Computed properties of Sc10Sb3P5Te2 (Amm2)

This crystal was built from Sc5Bi4Se (I4/mmm) by replacing Se by Te, then replacing 37.5% of the Bi by Sb in an ordered pattern, then replacing Bi by P.

r2SCAN: meta-GGA DFT (VASP), gave the structure
PBEsol: plane-wave DFT (VASP), relaxed for itself
MACE-MPA-0: machine-learned potential, relaxed for itself

Computing times, on virtual CPUs of a shared Intel Xeon server
Method | k-points | One run
r2SCAN (VASP) | 5×5×5 | 2.4 min on 16 CPUs
PBEsol (VASP) | 5×5×5 | 3.1 min on 8 CPUs
r2SCAN-L (VASP) | 5×5×5 | 4.4 min on 8 CPUs
MACE-MPA-0 | n/a | under 1 s on 1 CPU
One run is the wall time to compute the 20-atom cell from scratch, at fixed geometry with those k-points, plus any analysis of its bands, orbitals and charges, which differs between methods.

The formation energy's elemental references include orthorhombic P. The density of states is a broadened average over interpolated bands, and can be 20% or more from the value at the Fermi level itself.

The crystal is orthorhombic (Amm2). Its primitive cell in POSCAR format:
Sc10Sb3P5Te2
1.0
-3.9867 3.9867 0
-3.9874 -3.9874 0
1.9937 1.9937 14.0225
Sc Te Sb P
10 2 3 5
Direct
0 0.9879 0.9757
0.5 0.5108 0.0217
0 0.2044 0.4087
0.5 0.6962 0.3925
0.5 0.2944 0.5888
0 0.7976 0.5951
0 0.3893 0.7786
0.5 0.8971 0.7942
0.5 0.1107 0.2214
0 0.611 0.2219
0 0.5001 0.0002
0.5 0.0027 0.0055
0 0.0979 0.1958
0.5 0.4022 0.8044
0.5 0.7974 0.5948
0.5 0.6034 0.2068
0 0.8958 0.7916
0 0.2973 0.5946
0.5 0.2016 0.4032
0 0.7022 0.4045

At 0 K, MACE-MPA-0 finds no imaginary vibration in a supercell of 80 atoms.

Formation energy (eV/atom): r2SCAN gives −1.393, PBEsol gives −1.246, MACE-MPA-0 gives −1.202
Volume per atom (Å³): r2SCAN gives 22.29, PBEsol gives 21.40, MACE-MPA-0 gives 22.31
Bulk modulus (GPa): MACE-MPA-0 gives 74
Density of states within 0.4 eV of E_F (states/eV per atom): r2SCAN gives 0.25, PBEsol gives 0.27

It has no band gap in r2SCAN, and the states at the Fermi level are mainly Sc d.